Relaxed structures: KScSeTe

One point defect at a time was put into KScSeTe: Sc-on-K antisite; Te-on-Se antisite; Te vacancy. The perfect cell has 28 atoms. Its lattice was held, and the atoms relaxed.

A neutral Sc-on-K antisite in KScSeTe (R3m), 28-atom cell, spin-polarized, relaxed in r2SCAN (VASP):
{"group": "R3", "cell": {"a": 10.969, "c": 23.605}, "sites": [["K", "9b", 0.0478, 0.8114, 0.2399], ["K", "9b", 0.1431, 0.4297, 0.5735], ["Sc", "3a", 0, 0, 0.0843], ["Sc", "3a", 0, 0, 0.5371], ["Sc", "9b", 0.0477, 0.8112, 0.7497], ["Sc", "9b", 0.1378, 0.4259, 0.0834], ["Se", "3a", 0, 0, 0.8106], ["Se", "9b", 0.0452, 0.8149, 0.4807], ["Se", "9b", 0.1433, 0.4265, 0.8105], ["Te", "3a", 0, 0, 0.3462], ["Te", "9b", 0.0479, 0.8092, 0.0126], ["Te", "9b", 0.1496, 0.4364, 0.3421]]}

A neutral Sc-on-K antisite in KScSeTe (R3m), 28-atom cell, spin-polarized, relaxed in PBEsol (VASP):
{"group": "R3", "cell": {"a": 10.806, "c": 23.455}, "sites": [["K", "9b", 0.0479, 0.8116, 0.9541], ["K", "9b", 0.1426, 0.4293, 0.288], ["Sc", "3a", 0, 0, 0.2519], ["Sc", "3a", 0, 0, 0.7991], ["Sc", "9b", 0.0481, 0.812, 0.4648], ["Sc", "9b", 0.1357, 0.4252, 0.7965], ["Se", "3a", 0, 0, 0.5258], ["Se", "9b", 0.0439, 0.8164, 0.1955], ["Se", "9b", 0.1426, 0.4262, 0.525], ["Te", "3a", 0, 0, 0.0599], ["Te", "9b", 0.0475, 0.8087, 0.7268], ["Te", "9b", 0.1519, 0.4391, 0.0556]]}

A neutral Te-on-Se antisite in KScSeTe (R3m), 28-atom cell, relaxed in r2SCAN (VASP):
{"group": "R3", "cell": {"a": 10.969, "c": 23.605}, "sites": [["K", "3a", 0, 0, 0.7142], ["K", "9b", 0.0453, 0.8077, 0.3804], ["K", "9b", 0.134, 0.4155, 0.7166], ["Sc", "3a", 0, 0, 0.2255], ["Sc", "9b", 0.0506, 0.8027, 0.8913], ["Sc", "9b", 0.1426, 0.43, 0.2252], ["Se", "9b", 0.0448, 0.8097, 0.6184], ["Se", "9b", 0.1429, 0.4311, 0.9517], ["Te", "3a", 0, 0, 0.486], ["Te", "3a", 0, 0, 0.9582], ["Te", "9b", 0.051, 0.8132, 0.1524], ["Te", "9b", 0.1463, 0.4296, 0.4878]]}

A neutral Te-on-Se antisite in KScSeTe (R3m), 28-atom cell, relaxed in PBEsol (VASP):
{"group": "R3", "cell": {"a": 10.806, "c": 23.455}, "sites": [["K", "3a", 0, 0, 0.857], ["K", "9b", 0.0451, 0.8075, 0.5234], ["K", "9b", 0.1345, 0.4158, 0.8595], ["Sc", "3a", 0, 0, 0.3687], ["Sc", "9b", 0.0508, 0.8024, 0.0343], ["Sc", "9b", 0.1424, 0.43, 0.3683], ["Se", "9b", 0.0449, 0.8096, 0.7612], ["Se", "9b", 0.1426, 0.4309, 0.0946], ["Te", "3a", 0, 0, 0.1007], ["Te", "3a", 0, 0, 0.6286], ["Te", "9b", 0.0514, 0.8138, 0.2951], ["Te", "9b", 0.1466, 0.4299, 0.6304]]}

A neutral Te vacancy in KScSeTe (R3m), 28-atom cell, spin-polarized, relaxed in r2SCAN (VASP):
{"group": "R3", "cell": {"a": 10.969, "c": 23.605}, "sites": [["K", "3a", 0, 0, 0.5716], ["K", "9b", 0.0493, 0.8094, 0.2379], ["K", "9b", 0.1474, 0.4295, 0.5707], ["Sc", "3a", 0, 0, 0.0813], ["Sc", "9b", 0.0454, 0.8083, 0.7486], ["Sc", "9b", 0.1327, 0.4161, 0.0872], ["Se", "3a", 0, 0, 0.8086], ["Se", "9b", 0.0464, 0.812, 0.4745], ["Se", "9b", 0.1471, 0.4295, 0.8111], ["Te", "9b", 0.0534, 0.8094, 0.0099], ["Te", "9b", 0.1399, 0.4236, 0.3433]]}

A neutral Te vacancy in KScSeTe (R3m), 28-atom cell, spin-polarized, relaxed in PBEsol (VASP) (doubtful):
{"group": "R3", "cell": {"a": 10.806, "c": 23.455}, "sites": [["K", "3a", 0, 0, 0.2857], ["K", "9b", 0.0502, 0.8097, 0.9524], ["K", "9b", 0.1476, 0.4294, 0.285], ["Sc", "3a", 0, 0, 0.7955], ["Sc", "9b", 0.0446, 0.8079, 0.4631], ["Sc", "9b", 0.1299, 0.4131, 0.8017], ["Se", "3a", 0, 0, 0.523], ["Se", "9b", 0.046, 0.8128, 0.1883], ["Se", "9b", 0.1488, 0.4297, 0.5257], ["Te", "9b", 0.0535, 0.8096, 0.724], ["Te", "9b", 0.1399, 0.4245, 0.0574]]}
